Relaxed structures: MnFe2Si

A uniaxial stress strained MnFe2Si along [001]. Positive strain is tensile. The atoms and the rest of the lattice relaxed, so that the only stress is the imposed one.

MnFe2Si (Fm-3m), spin-polarized, relaxed in AM05 (VASP):
{"group": "Fm-3m", "cell": {"a": 5.514}, "sites": [["Fe", "8c", 0.25, 0.25, 0.25], ["Mn", "4a", 0, 0, 0], ["Si", "4b", 0, 0, 0.5]]}

MnFe2Si (Fm-3m), spin-polarized, relaxed in MS0 (VASP):
{"group": "Fm-3m", "cell": {"a": 5.526}, "sites": [["Fe", "8c", 0.25, 0.25, 0.25], ["Mn", "4a", 0, 0, 0], ["Si", "4b", 0, 0, 0.5]]}

MnFe2Si (Fm-3m), -1.5% uniaxial strain along [001], spin-polarized, relaxed in PBEsol (our DFT code):
{"group": "I4/mmm", "cell": {"a": 3.931, "c": 5.437}, "sites": [["Fe", "4d", 0, 0.5, 0.25], ["Mn", "2a", 0, 0, 0], ["Si", "2b", 0, 0, 0.5]]}

MnFe2Si (Fm-3m), -1.5% uniaxial strain along [001], spin-polarized, relaxed in AM05 (VASP):
{"group": "I4/mmm", "cell": {"a": 3.924, "c": 5.431}, "sites": [["Fe", "4d", 0, 0.5, 0.25], ["Mn", "2a", 0, 0, 0], ["Si", "2b", 0, 0, 0.5]]}

MnFe2Si (Fm-3m), -1.5% uniaxial strain along [001], spin-polarized, relaxed in MS0 (VASP):
{"group": "I4/mmm", "cell": {"a": 3.953, "c": 5.442}, "sites": [["Fe", "4d", 0, 0.5, 0.25], ["Mn", "2a", 0, 0, 0], ["Si", "2b", 0, 0, 0.5]]}

MnFe2Si (Fm-3m), -1.5% uniaxial strain along [001], spin-polarized, relaxed in r2SCAN (our DFT code):
{"group": "I4/mmm", "cell": {"a": 3.955, "c": 5.465}, "sites": [["Fe", "4d", 0, 0.5, 0.25], ["Mn", "2a", 0, 0, 0], ["Si", "2b", 0, 0, 0.5]]}

MnFe2Si (Fm-3m), -1.5% uniaxial strain along [001], spin-polarized, relaxed in HSE06 (our DFT code) (doubtful):
{"group": "I4/mmm", "cell": {"a": 4.321, "c": 5.745}, "sites": [["Fe", "4d", 0, 0.5, 0.25], ["Mn", "2a", 0, 0, 0], ["Si", "2b", 0, 0, 0.5]]}

MnFe2Si (Fm-3m), -0.75% uniaxial strain along [001], spin-polarized, relaxed in PBEsol (our DFT code):
{"group": "I4/mmm", "cell": {"a": 3.917, "c": 5.478}, "sites": [["Fe", "4d", 0, 0.5, 0.25], ["Mn", "2a", 0, 0, 0], ["Si", "2b", 0, 0, 0.5]]}

MnFe2Si (Fm-3m), -0.75% uniaxial strain along [001], spin-polarized, relaxed in AM05 (VASP):
{"group": "I4/mmm", "cell": {"a": 3.912, "c": 5.472}, "sites": [["Fe", "4d", 0, 0.5, 0.25], ["Mn", "2a", 0, 0, 0], ["Si", "2b", 0, 0, 0.5]]}

MnFe2Si (Fm-3m), -0.75% uniaxial strain along [001], spin-polarized, relaxed in MS0 (VASP):
{"group": "I4/mmm", "cell": {"a": 3.946, "c": 5.484}, "sites": [["Fe", "4d", 0, 0.5, 0.25], ["Mn", "2a", 0, 0, 0], ["Si", "2b", 0, 0, 0.5]]}

MnFe2Si (Fm-3m), -0.75% uniaxial strain along [001], spin-polarized, relaxed in r2SCAN (our DFT code):
{"group": "I4/mmm", "cell": {"a": 3.944, "c": 5.506}, "sites": [["Fe", "4d", 0, 0.5, 0.25], ["Mn", "2a", 0, 0, 0], ["Si", "2b", 0, 0, 0.5]]}

MnFe2Si (Fm-3m), -0.75% uniaxial strain along [001], spin-polarized, relaxed in HSE06 (our DFT code) (doubtful):
{"group": "I4/mmm", "cell": {"a": 4.312, "c": 5.788}, "sites": [["Fe", "4d", 0, 0.5, 0.25], ["Mn", "2a", 0, 0, 0], ["Si", "2b", 0, 0, 0.5]]}

MnFe2Si (Fm-3m), +0.75% uniaxial strain along [001], spin-polarized, relaxed in PBEsol (our DFT code):
{"group": "I4/mmm", "cell": {"a": 3.889, "c": 5.561}, "sites": [["Fe", "4d", 0, 0.5, 0.25], ["Mn", "2a", 0, 0, 0], ["Si", "2b", 0, 0, 0.5]]}

MnFe2Si (Fm-3m), +0.75% uniaxial strain along [001], spin-polarized, relaxed in AM05 (VASP):
{"group": "I4/mmm", "cell": {"a": 3.886, "c": 5.555}, "sites": [["Fe", "4d", 0, 0.5, 0.25], ["Mn", "2a", 0, 0, 0], ["Si", "2b", 0, 0, 0.5]]}

MnFe2Si (Fm-3m), +0.75% uniaxial strain along [001], spin-polarized, relaxed in MS0 (VASP):
{"group": "I4/mmm", "cell": {"a": 3.875, "c": 5.567}, "sites": [["Fe", "4d", 0, 0.5, 0.25], ["Mn", "2a", 0, 0, 0], ["Si", "2b", 0, 0, 0.5]]}

MnFe2Si (Fm-3m), +0.75% uniaxial strain along [001], spin-polarized, relaxed in r2SCAN (our DFT code):
{"group": "I4/mmm", "cell": {"a": 3.905, "c": 5.589}, "sites": [["Fe", "4d", 0, 0.5, 0.25], ["Mn", "2a", 0, 0, 0], ["Si", "2b", 0, 0, 0.5]]}

MnFe2Si (Fm-3m), +0.75% uniaxial strain along [001], spin-polarized, relaxed in HSE06 (our DFT code) (doubtful):
{"group": "I4/mmm", "cell": {"a": 4.059, "c": 5.876}, "sites": [["Fe", "4d", 0, 0.5, 0.25], ["Mn", "2a", 0, 0, 0], ["Si", "2b", 0, 0, 0.5]]}

MnFe2Si (Fm-3m), +1.5% uniaxial strain along [001], spin-polarized, relaxed in PBEsol (our DFT code):
{"group": "I4/mmm", "cell": {"a": 3.875, "c": 5.602}, "sites": [["Fe", "4d", 0, 0.5, 0.25], ["Mn", "2a", 0, 0, 0], ["Si", "2b", 0, 0, 0.5]]}

MnFe2Si (Fm-3m), +1.5% uniaxial strain along [001], spin-polarized, relaxed in AM05 (VASP):
{"group": "I4/mmm", "cell": {"a": 3.873, "c": 5.596}, "sites": [["Fe", "4d", 0, 0.5, 0.25], ["Mn", "2a", 0, 0, 0], ["Si", "2b", 0, 0, 0.5]]}

MnFe2Si (Fm-3m), +1.5% uniaxial strain along [001], spin-polarized, relaxed in MS0 (VASP):
{"group": "I4/mmm", "cell": {"a": 3.863, "c": 5.608}, "sites": [["Fe", "4d", 0, 0.5, 0.25], ["Mn", "2a", 0, 0, 0], ["Si", "2b", 0, 0, 0.5]]}

MnFe2Si (Fm-3m), +1.5% uniaxial strain along [001], spin-polarized, relaxed in r2SCAN (our DFT code):
{"group": "I4/mmm", "cell": {"a": 3.892, "c": 5.631}, "sites": [["Fe", "4d", 0, 0.5, 0.25], ["Mn", "2a", 0, 0, 0], ["Si", "2b", 0, 0, 0.5]]}

MnFe2Si (Fm-3m), +1.5% uniaxial strain along [001], spin-polarized, relaxed in HSE06 (our DFT code) (doubtful):
{"group": "I4/mmm", "cell": {"a": 4.044, "c": 5.919}, "sites": [["Fe", "4d", 0, 0.5, 0.25], ["Mn", "2a", 0, 0, 0], ["Si", "2b", 0, 0, 0.5]]}

MnFe2Si (Fm-3m), +1.5% uniaxial strain along [001], other dimensions held, spin-polarized, relaxed in PBEsol (our DFT code):
{"group": "I4/mmm", "cell": {"a": 3.903, "c": 5.602}, "sites": [["Fe", "4d", 0, 0.5, 0.25], ["Mn", "2a", 0, 0, 0], ["Si", "2b", 0, 0, 0.5]]}

MnFe2Si (Fm-3m), +1.5% uniaxial strain along [001], other dimensions held, spin-polarized, relaxed in AM05 (VASP):
{"group": "I4/mmm", "cell": {"a": 3.899, "c": 5.596}, "sites": [["Fe", "4d", 0, 0.5, 0.25], ["Mn", "2a", 0, 0, 0], ["Si", "2b", 0, 0, 0.5]]}

MnFe2Si (Fm-3m), +1.5% uniaxial strain along [001], other dimensions held, spin-polarized, relaxed in MS0 (VASP):
{"group": "I4/mmm", "cell": {"a": 3.907, "c": 5.608}, "sites": [["Fe", "4d", 0, 0.5, 0.25], ["Mn", "2a", 0, 0, 0], ["Si", "2b", 0, 0, 0.5]]}

MnFe2Si (Fm-3m), +1.5% uniaxial strain along [001], other dimensions held, spin-polarized, relaxed in r2SCAN (our DFT code) (doubtful):
{"group": "I4/mmm", "cell": {"a": 3.923, "c": 5.631}, "sites": [["Fe", "4d", 0, 0.5, 0.25], ["Mn", "2a", 0, 0, 0], ["Si", "2b", 0, 0, 0.5]]}

MnFe2Si (Fm-3m), +1.5% uniaxial strain along [001], other dimensions held, spin-polarized, relaxed in HSE06 (our DFT code) (doubtful):
{"group": "I4/mmm", "cell": {"a": 4.124, "c": 5.919}, "sites": [["Fe", "4d", 0, 0.5, 0.25], ["Mn", "2a", 0, 0, 0], ["Si", "2b", 0, 0, 0.5]]}
